CaAuO2 (Cmmm)

CaAuO2 was derived from SrAgO2 (Cmmm) by replacing Ag by Au, then replacing Sr by Ca.

The geometry is from r2SCAN (VASP, 520 eV cutoff) under symmetry constraints. Values from PBEsol (VASP), the machine-learned potential SevenNet-0 and GAM (VASP) follow a separate relaxation.

Computing times, on virtual CPUs of a shared AMD EPYC server
Method | k-points | One run
r2SCAN (VASP) | 6×6×11 | 4 min on 1 CPU
PBEsol (VASP) | 6×6×11 | 1.8 min on 1 CPU
GAM (VASP) | 6×6×11 | 3.6 min on 1 CPU
MS2 (VASP) | 6×6×11 | 7.1 min on 1 CPU
HSE06 (VASP) | 6×6×10 | 40 min on 16 CPUs
SevenNet-0 | n/a | under 1 s on 1 CPU
One run is the wall time to compute the 8-atom cell from scratch, at fixed geometry with those k-points, plus any analysis of its bands, orbitals and charges, which differs between methods. HSE06 (VASP) takes its exact exchange from every second k-point along each axis.

GAM is a nonseparable gradient functional of the Minnesota family, made for molecules, including those with transition metals. The density of states is a broadened average over interpolated bands, and can be 20% or more from the value at the Fermi level itself.

data_CaAuO2
_symmetry_space_group_name_H-M 'Cmmm'
_symmetry_Int_Tables_number 65
_cell_length_a 7.004
_cell_length_b 9.643
_cell_length_c 3.294
_cell_angle_alpha 90
_cell_angle_beta 90
_cell_angle_gamma 90
loop_
_atom_site_label
_atom_site_fract_x
_atom_site_fract_y
_atom_site_fract_z
O1 0.1801 0 0.5
O2 0 0.2864 0
Ca1 0.25 0.25 0.5
Au1 0 0 0
Au2 0 0.5 0

Formation energy (eV/atom): r2SCAN gives −1.688, PBEsol gives −1.590, SevenNet-0 gives −1.524, GAM gives −1.223
Volume per atom (Å³): r2SCAN gives 13.90, PBEsol gives 13.62, SevenNet-0 gives 14.51, GAM gives 14.74
Bulk modulus (GPa): r2SCAN gives 115, PBEsol gives 114, SevenNet-0 gives 96, GAM gives 92
Density of states at E_F (states/eV per atom): r2SCAN gives 0.04, PBEsol gives 0.05, GAM gives 0.08
Shear modulus (GPa): r2SCAN gives 44, PBEsol gives 43, SevenNet-0 gives 32, GAM gives 39
Debye temperature from elasticity (K): r2SCAN gives 324, PBEsol gives 320, SevenNet-0 gives 279, GAM gives 308
Highest phonon at Γ (cm⁻¹): PBEsol gives 512, SevenNet-0 gives 524

It has no band gap in r2SCAN, and the states at the Fermi level are mainly Au d and O p.

At 0 K, PBEsol finds no imaginary vibration at the zone centre.